Relaxed structures: IrO2

In IrO2, one Ir atom in 8 was replaced by Ga, In or Ta. All runs used one cell of 24 atoms, in which the atoms and the lattice relaxed.

Ga substituting for Ir in IrO2 (P42/mnm), 1 in 8, relaxed in PBEsol (VASP):
{"group": "Immm", "cell": {"a": 6.338, "b": 6.35, "c": 12.58}, "sites": [["Ga", "2d", 0, 0.5, 0], ["Ir", "2b", 0, 0.5, 0.5], ["Ir", "4i", 0, 0, 0.1239], ["Ir", "4i", 0, 0, 0.3744], ["Ir", "4j", 0, 0.5, 0.2481], ["O", "4g", 0, 0.1914, 0], ["O", "4h", 0, 0.1912, 0.5], ["O", "8l", 0, 0.1917, 0.2497], ["O", "8m", 0.1915, 0.5, 0.1242], ["O", "8m", 0.1923, 0.5, 0.3747]]}

In substituting for Ir in IrO2 (P42/mnm), 1 in 8, relaxed in PBEsol (VASP):
{"group": "Immm", "cell": {"a": 6.385, "b": 6.409, "c": 12.757}, "sites": [["In", "2d", 0, 0.5, 0], ["Ir", "2b", 0, 0.5, 0.5], ["Ir", "4i", 0, 0, 0.1244], ["Ir", "4i", 0, 0, 0.3725], ["Ir", "4j", 0, 0.5, 0.2526], ["O", "4g", 0, 0.1796, 0], ["O", "4h", 0, 0.1897, 0.5], ["O", "8l", 0, 0.191, 0.2503], ["O", "8m", 0.193, 0.5, 0.3759], ["O", "8m", 0.1963, 0.5, 0.1328]]}

Ta substituting for Ir in IrO2 (P42/mnm), 1 in 8, relaxed in PBEsol (VASP):
{"group": "Immm", "cell": {"a": 6.39, "b": 6.437, "c": 12.594}, "sites": [["Ir", "2b", 0, 0.5, 0.5], ["Ir", "4i", 0, 0, 0.1254], ["Ir", "4i", 0, 0, 0.3738], ["Ir", "4j", 0, 0.5, 0.2505], ["O", "4e", 0.1922, 0, 0], ["O", "4f", 0.1904, 0, 0.5], ["O", "8l", 0, 0.3061, 0.1222], ["O", "8l", 0, 0.3071, 0.3756], ["O", "8m", 0.1925, 0, 0.2493], ["Ta", "2d", 0, 0.5, 0]]}
